Relaxed structures: NaLiAg6

One point defect at a time was put into NaLiAg6: Na vacancy; Ag-on-Na antisite. The perfect cell has 32 atoms. Its lattice was held, and the atoms relaxed.

NaLiAg6 (C2/m), relaxed in PBE (VASP):
{"group": "C2/m", "cell": {"a": 9.458, "b": 4.111, "c": 8.295, "beta": 115.96}, "sites": [["Ag", "4i", 0.0013, 0.5, 0.7389], ["Ag", "4i", 0.2456, 0, 0.8674], ["Ag", "4i", 0.2483, 0.5, 0.6198], ["Li", "2c", 0, 0, 0.5], ["Na", "2a", 0, 0, 0]]}

A neutral Na vacancy in NaLiAg6 (C2/m), 32-atom cell, relaxed in PBE (VASP):
{"group": "C2/m", "cell": {"a": 16.59, "b": 8.221, "c": 9.458, "beta": 115.96}, "sites": [["Ag", "4i", 0.0646, 0, 0.7579], ["Ag", "4i", 0.0658, 0.5, 0.7559], ["Ag", "4i", 0.13, 0.5, 0.4967], ["Ag", "4i", 0.1321, 0, 0.502], ["Ag", "4i", 0.1881, 0.5, 0.2497], ["Ag", "4i", 0.1891, 0, 0.2502], ["Ag", "8j", 0.0643, 0.2417, 0.2482], ["Ag", "8j", 0.1261, 0.2412, 0.9993], ["Ag", "8j", 0.1907, 0.2498, 0.7561], ["Li", "4f", 0.25, 0.25, 0.5], ["Li", "4i", 0.2466, 0.5, 0.001], ["Na", "2b", 0, 0.5, 0], ["Na", "4h", 0, 0.2491, 0.5]]}

A neutral Ag-on-Na antisite in NaLiAg6 (C2/m), 32-atom cell, relaxed in PBE (VASP):
{"group": "C2/m", "cell": {"a": 16.59, "b": 8.221, "c": 9.458, "beta": 115.96}, "sites": [["Ag", "2a", 0, 0, 0], ["Ag", "4i", 0.0654, 0, 0.7565], ["Ag", "4i", 0.0664, 0.5, 0.7552], ["Ag", "4i", 0.1311, 0, 0.5035], ["Ag", "4i", 0.1314, 0.5, 0.4965], ["Ag", "4i", 0.1885, 0, 0.2512], ["Ag", "4i", 0.1896, 0.5, 0.2494], ["Ag", "8j", 0.0652, 0.2462, 0.251], ["Ag", "8j", 0.1284, 0.2459, 0.999], ["Ag", "8j", 0.1905, 0.2512, 0.7536], ["Li", "4f", 0.25, 0.25, 0.5], ["Li", "4i", 0.2484, 0.5, 0.0003], ["Na", "2b", 0, 0.5, 0], ["Na", "4h", 0, 0.251, 0.5]]}
